Relaxed structures: CsLuMn2O6

Hydrostatic pressure was applied to CsLuMn2O6. The atoms and the lattice relaxed at each pressure.

CsLuMn2O6 (P-6m2), at 1.5 GPa, spin-polarized, relaxed in PBE (VASP):
{"group": "P-6m2", "cell": {"a": 5.544, "c": 4.844}, "sites": [["Cs", "1b", 0, 0, 0.5], ["Lu", "1c", "1/3", "2/3", 0], ["Mn", "2i", "2/3", "1/3", 0.2546], ["O", "3j", 0.3646, 0.1823, 0], ["O", "3k", 0.5097, 0.0194, 0.5]]}

CsLuMn2O6 (P-6m2), at 3 GPa, spin-polarized, relaxed in PBE (VASP):
{"group": "P-6m2", "cell": {"a": 5.512, "c": 4.821}, "sites": [["Cs", "1b", 0, 0, 0.5], ["Lu", "1c", "1/3", "2/3", 0], ["Mn", "2i", "2/3", "1/3", 0.2546], ["O", "3j", 0.3628, 0.1814, 0], ["O", "3k", 0.5086, 0.0172, 0.5]]}

CsLuMn2O6 (P-6m2), at 6 GPa, spin-polarized, relaxed in PBE (VASP):
{"group": "P-6m2", "cell": {"a": 5.456, "c": 4.775}, "sites": [["Cs", "1b", 0, 0, 0.5], ["Lu", "1c", "1/3", "2/3", 0], ["Mn", "2i", "2/3", "1/3", 0.2546], ["O", "3j", 0.3596, 0.1798, 0], ["O", "3k", 0.5067, 0.0133, 0.5]]}
